Relaxed structures: BaSr4Y4

In BaSr4Y4, every Sr atom was replaced by Na, La or Eu. Each began in the structure of BaSr4Y4, and the atoms and the lattice relaxed within its symmetry.

BaSr4Y4 (I4/mmm), relaxed in vdW-DF3-opt2 (Quantum ESPRESSO):
{"group": "I4/mmm", "cell": {"a": 11.555, "c": 5.401}, "sites": [["Ba", "2a", 0, 0, 0], ["Sr", "8i", 0, 0.3242, 0], ["Y", "8h", 0.1671, 0.1671, 0.5]]}

BaSr4Y4 (I4/mmm), relaxed in vdW-DF-cx (SIESTA):
{"group": "I4/mmm", "cell": {"a": 11.425, "c": 5.397}, "sites": [["Ba", "2a", 0, 0, 0], ["Sr", "8i", 0, 0.3243, 0], ["Y", "8h", 0.1666, 0.1666, 0.5]]}

BaLa4Y4 (I4/mmm), relaxed in vdW-DF3-opt2 (Quantum ESPRESSO):
{"group": "I4/mmm", "cell": {"a": 10.998, "c": 5.207}, "sites": [["Ba", "2a", 0, 0, 0], ["La", "8i", 0, 0.3359, 0], ["Y", "8h", 0.1729, 0.1729, 0.5]]}

BaLa4Y4 (I4/mmm), relaxed in vdW-DF-cx (SIESTA):
{"group": "I4/mmm", "cell": {"a": 10.902, "c": 5.171}, "sites": [["Ba", "2a", 0, 0, 0], ["La", "8i", 0, 0.3351, 0], ["Y", "8h", 0.1722, 0.1722, 0.5]]}

BaLa4Y4 (I4/mmm), held on the lattice of BaSr4Y4, relaxed in PBEsol (our DFT code):
{"group": "I4/mmm", "cell": {"a": 11.504, "c": 5.397}, "sites": [["Ba", "2a", 0, 0, 0], ["La", "8i", 0, 0.3391, 0], ["Y", "8h", 0.1765, 0.1765, 0.5]]}
